Ca2Cu2AsSb (Ama2)

Ca2Cu2AsSb was built from Ca2Cu2AsSb (P-6m2) by rearranging the As and Sb atoms into a pattern of space group Ama2.

We optimised the atoms and lattice with plane-wave r2SCAN in VASP, keeping the symmetry. We then ran the hybrid HSE06 (VASP) on the result. For comparison we relaxed it with PBEsol (Quantum ESPRESSO) and the machine-learned potential PET-OMAD-S.

Computing times, on virtual CPUs of a shared AMD EPYC server
Method | k-points | One run
r2SCAN (VASP) | 4×5×5 | not given
r2SCAN (GPAW) | 4×5×5 | 2.1 h on 8 CPUs
PBEsol (Quantum ESPRESSO) | 4×5×5 | not given
HSE06 (VASP) | 3×3×3 | not given
PET-OMAD-S | n/a | under 1 s on 1 CPU
One run is the wall time to compute the 24-atom cell from scratch, at fixed geometry with those k-points, plus any analysis of its bands, orbitals and charges, which differs between methods.

Spin-orbit coupling is left out of the properties listed below, though the crystal holds Sb.

The crystal is orthorhombic, Ama2 (No. 40), with a = 8.128 Å, b = 14.885 Å, c = 8.606 Å. Its sites are Ca 4a (0, 0, 0.009), 8c (0.503, 0.2473, 0.251), 4a (0, 0, 0.493); Cu 4b (1/4, 0.0808, 0.261), 4b (3/4, 0.1699, 0.009), 4b (3/4, 0.1624, 0.490), 4b (1/4, 0.0872, 0.738); As 4b (3/4, 0.0826, 0.249), 4b (1/4, 0.1674, 0.498); Sb 4b (1/4, 0.1666, 0.001), 4b (1/4, 0.4167, 0.251).

Property | Method and value
Band gap (eV) | r2SCAN gives 0.03, HSE06 gives 0.38, PBEsol gives 0.00
Formation energy (eV/atom) | r2SCAN gives −0.854, PBEsol gives −0.739, PET-OMAD-S gives −0.740
Volume per atom (Å³) | r2SCAN gives 21.69, PBEsol gives 20.90, PET-OMAD-S gives 20.94
Bulk modulus (GPa) | PET-OMAD-S gives 60

At 0 K, PET-OMAD-S finds no imaginary vibration at the zone centre. In r2SCAN another ordering, of space group Pmmn, lies 3 meV/atom lower.